Relaxed structures: Ti3MoC3N

Films of Ti3MoC3N with (11-20) faces were cut to different thicknesses. Each has the bulk's composition, and bare surfaces. The in-plane lattice was held at the bulk's, and all atoms relaxed.

The (11-20) surface of Ti3MoC3N (R3m), 4.5 Å film, relaxed in r2SCAN:
24
Lattice="10.1247 -0.0009 0 -0.9142 5.1911 0 0 0 16.021" pbc="T T F"
C 5.056 0.102 6.421
C 2.264 1.293 6.467
C 6.911 3.919 6.459
Ti 8.782 0.699 6.638
N -0.454 2.619 6.574
Ti 3.232 3.231 6.603
Ti 0.424 4.495 6.633
Mo 5.952 1.869 6.686
Ti 3.615 0.658 8.01
C 7.386 1.277 8.01
Ti 0.942 1.933 8.01
C 4.587 2.596 8.01
Ti 8.341 3.219 8.01
C 1.844 3.886 8.01
Mo 5.66 4.476 8.01
N 9.21 5.189 8.01
Mo 5.952 1.869 9.335
Ti 8.782 0.699 9.383
N -0.454 2.619 9.447
Ti 3.232 3.231 9.418
Ti 0.424 4.495 9.388
C 5.056 0.102 9.6
C 2.264 1.293 9.554
C 6.911 3.919 9.562

The (11-20) surface of Ti3MoC3N (R3m), 4.5 Å film, relaxed in PBEsol:
24
Lattice="10.056 0 0 -0.9076 5.1532 0 0 0 16.021" pbc="T T F"
C 5.034 0.093 6.446
C 6.857 3.851 6.445
C 2.249 1.274 6.47
Ti 8.727 0.7 6.643
N 9.6 2.578 6.572
Ti 3.212 3.208 6.609
Ti 0.419 4.45 6.641
Mo 5.94 1.92 6.692
Ti 3.603 0.649 8.01
C 7.341 1.287 8.01
Ti 0.937 1.904 8.01
C 4.556 2.583 8.01
Ti 8.28 3.206 8.01
C 1.831 3.848 8.01
Mo 5.547 4.494 8.01
N 9.145 5.141 8.01
Mo 5.94 1.92 9.329
Ti 8.727 0.7 9.378
N 9.6 2.578 9.449
Ti 3.212 3.208 9.412
Ti 0.419 4.45 9.38
C 5.034 0.093 9.575
C 2.249 1.274 9.551
C 6.857 3.851 9.576

The (11-20) surface of Ti3MoC3N (R3m), 6.0 Å film, relaxed in r2SCAN:
32
Lattice="10.1247 -0.0009 0 -0.9142 5.1911 0 0 0 17.5315" pbc="T T F"
C 6.941 3.851 6.448
C 5.096 0.075 6.463
C 2.249 1.267 6.505
Ti 8.763 0.679 6.646
N 9.65 2.582 6.613
Ti 3.233 3.225 6.609
Ti 0.438 4.54 6.66
Mo 5.995 1.949 6.755
Mo 5.533 4.543 7.828
Ti 3.66 0.649 7.92
Ti 0.932 1.942 7.879
Ti 8.297 3.247 7.908
C 1.824 3.887 7.914
N -0.91 5.187 7.929
C 7.405 1.296 7.986
C 4.576 2.604 7.983
C 5.033 0.009 9.549
C 6.948 3.892 9.545
Ti 8.754 0.651 9.624
C 2.281 1.291 9.618
N -0.453 2.591 9.602
Ti 3.203 3.245 9.612
Mo 5.99 1.947 9.704
Ti 0.475 4.537 9.653
Mo 5.538 4.545 10.776
Ti 3.69 0.63 10.922
Ti 0.895 1.944 10.872
Ti 8.306 3.274 10.885
N 9.193 5.177 10.918
C 1.792 3.863 11.026
C 7.398 1.255 11.084
C 4.639 2.67 11.068

The (11-20) surface of Ti3MoC3N (R3m), 6.0 Å film, relaxed in PBEsol:
32
Lattice="10.056 0 0 -0.9076 5.1532 0 0 0 17.5315" pbc="T T F"
C 5.073 0.086 6.471
C 2.24 1.259 6.508
C 6.881 3.817 6.455
N 9.586 2.566 6.604
Ti 3.205 3.194 6.621
Ti 8.713 0.688 6.658
Ti 0.427 4.493 6.677
Mo 5.957 1.939 6.759
Ti 3.63 0.642 7.935
Ti 0.92 1.922 7.91
Ti 8.25 3.226 7.938
C 1.818 3.854 7.937
Mo 5.498 4.512 7.874
C 7.353 1.292 8.002
C 4.543 2.584 7.997
N -0.906 5.151 7.958
C 4.997 0.007 9.534
C 6.9 3.868 9.529
Ti 8.704 0.65 9.593
C 2.272 1.278 9.595
N -0.452 2.575 9.574
Ti 3.176 3.219 9.597
Ti 0.466 4.499 9.622
Mo 5.952 1.935 9.657
Mo 5.503 4.516 10.773
Ti 3.658 0.617 10.91
Ti 0.881 1.917 10.855
Ti 8.259 3.264 10.874
N 9.132 5.142 10.927
C 1.787 3.836 11.023
C 7.335 1.241 11.076
C 4.619 2.663 11.061

The (11-20) surface of Ti3MoC3N (R3m), 7.6 Å film, relaxed in r2SCAN:
40
Lattice="10.1247 -0.0009 0 -0.9142 5.1911 0 0 0 19.042" pbc="T T F"
C 5.085 0.071 6.419
C 6.956 3.865 6.441
C 2.231 1.254 6.487
N 9.66 2.593 6.612
Ti 3.235 3.251 6.602
Ti 8.783 0.649 6.655
Mo 5.992 1.95 6.707
Ti 0.433 4.535 6.652
Mo 5.519 4.557 7.819
Ti 8.333 3.204 7.937
C 1.841 3.891 7.948
Ti 3.625 0.668 7.955
C 7.392 1.295 7.967
Ti 0.947 1.944 7.953
C 4.591 2.605 7.964
N 9.198 5.178 7.989
C 5.062 0.005 9.521
Ti 8.712 0.603 9.521
C 2.282 1.285 9.521
Mo 5.993 1.987 9.521
N -0.453 2.609 9.521
Ti 3.243 3.276 9.521
C 6.917 3.895 9.521
Ti 0.459 4.533 9.521
Ti 3.625 0.668 11.087
C 7.392 1.295 11.075
Ti 0.947 1.944 11.089
C 4.591 2.605 11.078
Ti 8.333 3.204 11.105
C 1.841 3.891 11.094
N 9.198 5.178 11.053
Mo 5.519 4.557 11.223
Mo 5.992 1.95 12.335
Ti 8.783 0.649 12.387
N 9.66 2.593 12.43
Ti 3.235 3.251 12.44
Ti 0.433 4.535 12.39
C 5.085 0.071 12.623
C 2.231 1.254 12.555
C 6.956 3.865 12.601

The (11-20) surface of Ti3MoC3N (R3m), 7.6 Å film, relaxed in PBEsol:
40
Lattice="10.056 0 0 -0.9076 5.1532 0 0 0 19.042" pbc="T T F"
C 5.062 0.084 6.437
C 6.894 3.828 6.45
C 2.231 1.257 6.501
N 9.592 2.573 6.612
Ti 3.204 3.208 6.619
Ti 8.73 0.67 6.669
Mo 5.954 1.938 6.724
Ti 0.425 4.49 6.666
Mo 5.488 4.521 7.875
Ti 3.605 0.654 7.969
C 7.345 1.291 7.987
Ti 0.933 1.925 7.969
C 4.554 2.579 7.982
Ti 8.269 3.199 7.965
C 1.826 3.856 7.964
N 9.141 5.146 7.998
Ti 8.676 0.627 9.521
C 2.273 1.276 9.521
Mo 5.95 1.951 9.521
N -0.451 2.585 9.521
Ti 3.208 3.232 9.521
C 6.866 3.883 9.521
Ti 0.451 4.499 9.521
C 4.117 5.153 9.521
N 9.141 5.146 11.043
Ti 3.605 0.654 11.073
C 7.345 1.291 11.055
Ti 0.933 1.925 11.073
C 4.554 2.579 11.06
Ti 8.269 3.199 11.077
C 1.826 3.856 11.078
Mo 5.488 4.521 11.167
Mo 5.954 1.938 12.318
Ti 8.73 0.67 12.373
N 9.592 2.573 12.43
Ti 3.204 3.208 12.423
Ti 0.425 4.49 12.376
C 2.231 1.257 12.541
C 5.062 0.084 12.605
C 6.894 3.828 12.592
